Relaxed structures: RbTlS

In RbTlS, every S atom was replaced by O or Se. Each began in the structure of RbTlS, and the atoms and the lattice relaxed within its symmetry.

RbTlS (R3m), relaxed in r2SCAN+D3(BJ)-ATM (our DFT code):
{"group": "R3m", "cell": {"a": 4.299, "c": 18.838}, "sites": [["Rb", "3a", 0, 0, 0.9982], ["S", "3a", 0, 0, 0.7718], ["Tl", "3a", 0, 0, 0.5136]]}

RbTlS (R3m), relaxed in MS0 (VASP):
{"group": "R3m", "cell": {"a": 4.399, "c": 18.755}, "sites": [["Rb", "3a", 0, 0, 0.999], ["S", "3a", 0, 0, 0.7722], ["Tl", "3a", 0, 0, 0.5124]]}

RbTlS (R3m), relaxed in HSE12s+SOC (our DFT code):
{"group": "R3m", "cell": {"a": 4.311, "c": 19.18}, "sites": [["Rb", "3a", 0, 0, 0], ["S", "3a", 0, 0, 0.2279], ["Tl", "3a", 0, 0, 0.4884]]}

RbTlS (R3m), relaxed in LDA (CP2K):
{"group": "R3m", "cell": {"a": 4.221, "c": 18.367}, "sites": [["Rb", "3a", 0, 0, 0.0027], ["S", "3a", 0, 0, 0.2281], ["Tl", "3a", 0, 0, 0.4856]]}

RbTlO (R3m), relaxed in PBEsol (our DFT code):
{"group": "R3m", "cell": {"a": 3.656, "c": 18.403}, "sites": [["O", "3a", 0, 0, 0.232], ["Rb", "3a", 0, 0, 0.9893], ["Tl", "3a", 0, 0, 0.4952]]}

RbTlO (R3m), relaxed in r2SCAN+D3(BJ)-ATM (our DFT code):
{"group": "R3m", "cell": {"a": 3.656, "c": 18.509}, "sites": [["O", "3a", 0, 0, 0.2314], ["Rb", "3a", 0, 0, 0.9899], ["Tl", "3a", 0, 0, 0.495]]}

RbTlO (R3m), relaxed in MS0 (VASP):
{"group": "R3m", "cell": {"a": 3.711, "c": 18.608}, "sites": [["O", "3a", 0, 0, 0.7686], ["Rb", "3a", 0, 0, 0.0107], ["Tl", "3a", 0, 0, 0.5043]]}

RbTlO (R3m), relaxed in HSE06 (our DFT code):
{"group": "R3m", "cell": {"a": 3.691, "c": 18.752}, "sites": [["O", "3a", 0, 0, 0.7686], ["Rb", "3a", 0, 0, 0.0115], ["Tl", "3a", 0, 0, 0.5035]]}

RbTlO (R3m), relaxed in HSE12s+SOC (our DFT code):
{"group": "R3m", "cell": {"a": 3.65, "c": 18.684}, "sites": [["O", "3a", 0, 0, 0.2308], ["Rb", "3a", 0, 0, 0.9892], ["Tl", "3a", 0, 0, 0.4964]]}

RbTlO (R3m), relaxed in LDA (CP2K):
{"group": "R3m", "cell": {"a": 3.618, "c": 18.078}, "sites": [["O", "3a", 0, 0, 0.7681], ["Rb", "3a", 0, 0, 0.0096], ["Tl", "3a", 0, 0, 0.5059]]}

RbTlSe (R3m), relaxed in PBEsol (our DFT code):
{"group": "R3m", "cell": {"a": 4.517, "c": 18.42}, "sites": [["Rb", "3a", 0, 0, 0.9957], ["Se", "3a", 0, 0, 0.7727], ["Tl", "3a", 0, 0, 0.5152]]}

RbTlSe (R3m), relaxed in r2SCAN+D3(BJ)-ATM (our DFT code):
{"group": "R3m", "cell": {"a": 4.532, "c": 18.538}, "sites": [["Rb", "3a", 0, 0, 0.0053], ["Se", "3a", 0, 0, 0.2272], ["Tl", "3a", 0, 0, 0.4839]]}

RbTlSe (R3m), relaxed in MS0 (VASP):
{"group": "R3m", "cell": {"a": 4.642, "c": 18.396}, "sites": [["Rb", "3a", 0, 0, 0.0047], ["Se", "3a", 0, 0, 0.2261], ["Tl", "3a", 0, 0, 0.4856]]}

RbTlSe (R3m), relaxed in HSE06 (our DFT code):
{"group": "R3m", "cell": {"a": 4.621, "c": 18.769}, "sites": [["Rb", "3a", 0, 0, 0.9976], ["Se", "3a", 0, 0, 0.7726], ["Tl", "3a", 0, 0, 0.5134]]}

RbTlSe (R3m), relaxed in HSE12s+SOC (our DFT code):
{"group": "R3m", "cell": {"a": 4.546, "c": 18.966}, "sites": [["Rb", "3a", 0, 0, 0.0035], ["Se", "3a", 0, 0, 0.2268], ["Tl", "3a", 0, 0, 0.4861]]}

RbTlSe (R3m), relaxed in LDA (CP2K):
{"group": "R3m", "cell": {"a": 4.425, "c": 18.2}, "sites": [["Rb", "3a", 0, 0, 0.994], ["Se", "3a", 0, 0, 0.7727], ["Tl", "3a", 0, 0, 0.5169]]}

RbTlSe (R3m), held on the lattice of RbTlS, relaxed in PBEsol (our DFT code):
{"group": "R3m", "cell": {"a": 4.285, "c": 18.717}, "sites": [["Rb", "3a", 0, 0, 0.9938], ["Se", "3a", 0, 0, 0.7721], ["Tl", "3a", 0, 0, 0.5177]]}

RbTlSe (R3m), held on the lattice of RbTlS, relaxed in r2SCAN+D3(BJ)-ATM (our DFT code):
{"group": "R3m", "cell": {"a": 4.299, "c": 18.84}, "sites": [["Rb", "3a", 0, 0, 0.0069], ["Se", "3a", 0, 0, 0.2277], ["Tl", "3a", 0, 0, 0.4818]]}

RbTlSe (R3m), held on the lattice of RbTlS, relaxed in MS0 (VASP):
{"group": "R3m", "cell": {"a": 4.399, "c": 18.752}, "sites": [["Rb", "3a", 0, 0, 0.9934], ["Se", "3a", 0, 0, 0.7732], ["Tl", "3a", 0, 0, 0.5169]]}

RbTlSe (R3m), held on the lattice of RbTlS, relaxed in HSE06 (our DFT code):
{"group": "R3m", "cell": {"a": 4.371, "c": 19.113}, "sites": [["Rb", "3a", 0, 0, 0.0047], ["Se", "3a", 0, 0, 0.2277], ["Tl", "3a", 0, 0, 0.4839]]}

RbTlSe (R3m), held on the lattice of RbTlS, relaxed in HSE12s+SOC (our DFT code):
{"group": "R3m", "cell": {"a": 4.31, "c": 19.194}, "sites": [["Rb", "3a", 0, 0, 0.9943], ["Se", "3a", 0, 0, 0.7729], ["Tl", "3a", 0, 0, 0.5164]]}

RbTlSe (R3m), held on the lattice of RbTlS, relaxed in LDA (CP2K):
{"group": "R3m", "cell": {"a": 4.221, "c": 18.371}, "sites": [["Rb", "3a", 0, 0, 0.0075], ["Se", "3a", 0, 0, 0.228], ["Tl", "3a", 0, 0, 0.481]]}
